Monoclinic Hg3STeSe from first principles

This crystal was built from Hg3SSe2 (Cc) by replacing 50% of the Se by Te in an ordered pattern.

Structure relaxed by r2SCAN in our DFT code. Relaxed separately: the hybrid HSE06 (our DFT code) and PBEsol (our DFT code).

Computing times, on virtual CPUs of a shared AMD EPYC server
Method | k-points | One run
r2SCAN (our DFT code) | 4×4×4 | 3.1 min on 1 CPU
r2SCAN (VASP) | 4×4×4 | not given
PBEsol (our DFT code) | 4×4×4 | 97 s on 1 CPU
r2SCAN+D3(BJ)-ATM (our DFT code) | 4×4×4 | 79 s on 1 CPU
B3PW91 (VASP) | 2×2×2 | not given
HSE06 (our DFT code) | 2×2×2 | 85 s on 1 CPU
One run is the wall time to compute the 12-atom cell from scratch, at fixed geometry with those k-points, plus any analysis of its bands, orbitals and charges, which differs between methods. Semilocal runs correct the energies, forces and stresses of B3PW91 (VASP) and HSE06 (our DFT code) for a coarse k-mesh, and a single run's time leaves them out.

The formation energy's elemental references include the S8 molecule.

Formation energy (eV/atom): r2SCAN gives −0.216, HSE06 gives −0.265, PBEsol gives −0.175
Volume per atom (Å³): r2SCAN gives 30.13, HSE06 gives 30.07, PBEsol gives 29.33
Bulk modulus (GPa): PBEsol gives 50
Shear modulus (GPa): PBEsol gives 14
Debye temperature from elasticity (K): PBEsol gives 146

It has no band gap in r2SCAN. It has none in HSE06 either. BEEF-vdW in the program VASP disagrees on the volume per atom, giving 32.46 Å³.

At 0 K, r2SCAN finds no imaginary vibration at the zone centre.

The crystal is monoclinic (Cc). Its primitive cell in POSCAR format:
Hg3STeSe
1.0
3.8073 -6.611 0.0071
3.8073 6.611 0.0071
-2.5278 0 7.1776
S Te Se Hg
2 2 2 6
Direct
0.2006 0.0401 0.8682
0.0401 0.2006 0.3682
0.5319 0.704 0.8663
0.704 0.5319 0.3663
0.3631 0.877 0.3663
0.877 0.3631 0.8663
0.9325 0.0863 0.0084
0.0863 0.9325 0.5084
0.7573 0.2282 0.4916
0.2282 0.7573 0.9916
0.5717 0.3853 0.9737
0.3853 0.5717 0.4737